Relaxed structures: SnGe3Si8

In SnGe3Si8, one Si atom in 16 (site 2 of 8) was replaced by B or In. All runs used one cell of 24 atoms, in which the atoms and the lattice relaxed.

B substituting for Si (site 2 of 8) in SnGe3Si8 (P1), 1 in 16, relaxed in r2SCAN:
24
Lattice="-0.0011 3.8616 6.4651 -0.0131 3.8594 -6.4639 -10.0976 -1.9115 -0.0099" pbc="T T T"
Ge -7.825 1.96 -3.667
Ge -4.301 3.875 -3.568
Ge -1.244 2.115 -3.409
Si -8.984 0.037 -2.821
Si -5.566 1.959 -2.815
Si -9.012 3.852 -2.817
B -2.313 3.861 -2.771
Si -2.414 3.859 -0.732
Si -8.823 0.013 -0.468
Si -2.432 -0.004 -0.515
Si -8.832 3.872 -0.466
Si -5.593 1.926 -0.429
Si -5.602 5.818 -0.434
Si -4.51 3.877 0.332
Si -7.795 1.946 0.376
Sn -1.13 1.964 0.449
Si -7.8 5.807 0.376
Si -4.529 0.014 0.46
Sn -1.137 5.763 0.454
Ge -7.877 1.936 2.797
Ge -4.502 3.869 2.759
Ge -1.245 1.753 3.052
Si -5.591 1.919 3.643
Si -2.282 3.86 3.645

B substituting for Si (site 2 of 8) in SnGe3Si8 (P1), 1 in 16, relaxed in PBE:
24
Lattice="-0.0013 3.8887 6.508 -0.0128 3.886 -6.5065 -10.1768 -1.9251 -0.0095" pbc="T T T"
Ge -7.884 1.974 -3.691
Ge -4.329 3.901 -3.587
Ge -1.257 2.136 -3.42
Si -9.055 0.038 -2.836
Si -5.608 1.973 -2.829
Si -9.083 3.878 -2.832
B -2.334 3.887 -2.784
Si -2.439 3.885 -0.743
Si -8.887 0.013 -0.472
Si -2.458 -0.004 -0.521
Si -8.895 3.899 -0.47
Si -5.636 1.938 -0.431
Si -5.645 5.86 -0.437
Si -4.547 3.904 0.325
Si -7.853 1.96 0.372
Si -7.857 5.848 0.373
Si -4.566 0.014 0.461
Sn -1.136 1.977 0.45
Sn -1.144 5.803 0.455
Ge -7.94 1.95 2.814
Ge -4.539 3.895 2.775
Ge -1.259 1.759 3.083
Si -5.636 1.931 3.671
Si -2.303 3.886 3.67

In substituting for Si (site 2 of 8) in SnGe3Si8 (P1), 1 in 16, relaxed in r2SCAN:
24
Lattice="-0.0067 3.9228 6.5609 -0.0046 3.9247 -6.5621 -10.3801 -1.9469 0.002" pbc="T T T"
Ge -4.784 3.927 -3.829
Ge -8.082 1.954 -3.73
Si -5.819 1.985 -2.865
In -2.417 3.925 -2.839
Si -9.12 3.968 -2.85
Si -9.058 0.007 -0.47
Si -2.505 0.002 -0.451
Si -5.791 1.997 -0.46
Si -9.064 3.935 -0.475
Si -5.799 5.87 -0.453
Si -2.564 3.923 -0.34
Si -4.738 0.012 0.324
Si -8.005 1.976 0.37
Sn -1.112 1.986 0.436
Si -8.021 5.895 0.378
Sn -1.117 5.87 0.43
Si -4.732 3.935 0.464
Ge -8.002 1.991 2.822
Ge -4.65 3.936 2.895
Ge -1.01 2.074 3.016
Ge -1.028 5.787 3.012
Si -5.776 1.95 3.703
Si -9.151 3.896 3.719
Si -2.357 3.928 3.762

In substituting for Si (site 2 of 8) in SnGe3Si8 (P1), 1 in 16, relaxed in PBE:
24
Lattice="-0.0066 3.9545 6.6064 -0.004 3.9577 -6.6084 -10.4659 -1.9641 0.0027" pbc="T T T"
Ge -4.826 3.958 -3.861
Ge -8.148 1.971 -3.757
Si -5.868 2.003 -2.88
Si -9.187 4.002 -2.865
In -2.438 3.957 -2.857
Si -9.128 0.007 -0.473
Si -2.532 0.002 -0.453
Si -5.84 2.014 -0.464
Si -9.133 3.966 -0.479
Si -5.847 5.916 -0.457
Si -2.594 3.954 -0.341
Si -4.783 0.012 0.315
Si -8.069 1.991 0.366
Sn -1.122 2.003 0.435
Si -8.084 5.943 0.374
Sn -1.126 5.917 0.426
Si -4.777 3.967 0.464
Ge -8.064 2.007 2.84
Ge -4.691 3.969 2.918
Ge -1.014 2.09 3.046
Ge -1.032 5.831 3.039
Si -5.822 1.964 3.734
Si -9.22 3.927 3.75
Si -2.379 3.96 3.794
